Relaxed structures: Mg3ZnO4

In Mg3ZnO4, every Zn atom was replaced by Cd or Hg. Each began in the structure of Mg3ZnO4, and the atoms and the lattice relaxed within its symmetry.

Mg3ZnO4 (Imm2), relaxed in PBEsol (Quantum ESPRESSO):
{"group": "Imm2", "cell": {"a": 3.484, "b": 8.492, "c": 6.016}, "sites": [["Mg", "2a", 0, 0, 0.6694], ["Mg", "4d", 0, 0.2491, 0.3331], ["O", "2a", 0, 0, 0.3331], ["O", "2b", 0, 0.5, 0.3331], ["O", "4d", 0, 0.2447, 0.667], ["Zn", "2b", 0, 0.5, 0.6643]]}

Mg3CdO4 (Imm2), held on the lattice of Mg3ZnO4, relaxed in PBEsol (Quantum ESPRESSO):
{"group": "Imm2", "cell": {"a": 3.484, "b": 8.492, "c": 6.016}, "sites": [["Cd", "2b", 0, 0.5, 0.6584], ["Mg", "2a", 0, 0, 0.6702], ["Mg", "4d", 0, 0.2494, 0.3346], ["O", "2a", 0, 0, 0.3543], ["O", "2b", 0, 0.5, 0.3081], ["O", "4d", 0, 0.2378, 0.6699]]}
